Relaxed structures: AgCuAl6

In AgCuAl6, every Ag atom was replaced by Ti, Ru or Rh. Each began in the structure of AgCuAl6, and the atoms and the lattice relaxed within its symmetry.

AgCuAl6 (Cmmm), relaxed in PBEsol:
{"group": "Cmmm", "cell": {"a": 5.666, "b": 15.593, "c": 2.805}, "sites": [["Ag", "2b", 0, 0.5, 0], ["Al", "4i", 0, 0.2536, 0], ["Al", "8q", 0.239, 0.1163, 0.5], ["Cu", "2a", 0, 0, 0]]}

TiCuAl6 (Cmmm), unstable to distortion according to a learned potential, relaxed in PBEsol:
{"group": "Cmmm", "cell": {"a": 5.563, "b": 16.218, "c": 2.758}, "sites": [["Al", "4i", 0, 0.2487, 0], ["Al", "8q", 0.2491, 0.1182, 0.5], ["Cu", "2a", 0, 0, 0], ["Ti", "2b", 0, 0.5, 0]]}

RuCuAl6 (Cmmm), relaxed in PBEsol:
{"group": "Cmmm", "cell": {"a": 5.454, "b": 15.22, "c": 2.874}, "sites": [["Al", "4i", 0, 0.25, 0], ["Al", "8q", 0.246, 0.3922, 0.5], ["Cu", "2a", 0, 0, 0], ["Ru", "2b", 0, 0.5, 0]]}

RhCuAl6 (Cmmm), relaxed in PBEsol:
{"group": "Cmmm", "cell": {"a": 5.522, "b": 15.261, "c": 2.806}, "sites": [["Al", "4i", 0, 0.2496, 0], ["Al", "8q", 0.2483, 0.3898, 0.5], ["Cu", "2a", 0, 0, 0], ["Rh", "2b", 0, 0.5, 0]]}
